Relaxed structures: Au2PbPSb

A uniaxial stress strained Au2PbPSb along [010]. Positive strain is tensile. Indices refer to the conventional cell of the ordered crystal (Amm2). The atoms and the rest of the lattice relaxed, so that the only stress is the imposed one.

Au2PbPSb (Amm2), +1.2% uniaxial strain along [010], relaxed in PBEsol:
{"group": "Amm2", "cell": {"a": 11.918, "b": 3.562, "c": 11.978}, "sites": [["Au", "2a", 0, 0, 0.7749], ["Au", "2b", 0.5, 0, 0.2389], ["Au", "4c", 0.2285, 0, 0.9907], ["P", "4c", 0.19, 0, 0.8026], ["Pb", "2a", 0, 0, 0.5266], ["Pb", "2b", 0.5, 0, 0.4801], ["Sb", "4c", 0.2896, 0, 0.1964]]}

Au2PbPSb (Amm2), +2.4% uniaxial strain along [010], relaxed in PBEsol:
{"group": "Amm2", "cell": {"a": 11.894, "b": 3.604, "c": 11.967}, "sites": [["Au", "2a", 0, 0, 0.7748], ["Au", "2b", 0.5, 0, 0.239], ["Au", "4c", 0.2276, 0, 0.9908], ["P", "4c", 0.1904, 0, 0.8023], ["Pb", "2a", 0, 0, 0.5266], ["Pb", "2b", 0.5, 0, 0.4805], ["Sb", "4c", 0.2892, 0, 0.1965]]}

Au2PbPSb (Amm2), +3.6% uniaxial strain along [010], relaxed in PBEsol:
{"group": "Amm2", "cell": {"a": 11.877, "b": 3.646, "c": 11.944}, "sites": [["Au", "2a", 0, 0, 0.7743], ["Au", "2b", 0.5, 0, 0.2394], ["Au", "4c", 0.2268, 0, 0.9908], ["P", "4c", 0.1906, 0, 0.8019], ["Pb", "2a", 0, 0, 0.5259], ["Pb", "2b", 0.5, 0, 0.4814], ["Sb", "4c", 0.2889, 0, 0.1967]]}

Au2PbPSb (Amm2), +3.6% uniaxial strain along [010], other dimensions held, relaxed in PBEsol:
{"group": "Amm2", "cell": {"a": 11.929, "b": 3.646, "c": 12.006}, "sites": [["Au", "2a", 0, 0, 0.7752], ["Au", "2b", 0.5, 0, 0.2378], ["Au", "4c", 0.2261, 0, 0.9911], ["P", "4c", 0.1904, 0, 0.8024], ["Pb", "2a", 0, 0, 0.5274], ["Pb", "2b", 0.5, 0, 0.4792], ["Sb", "4c", 0.2886, 0, 0.1966]]}
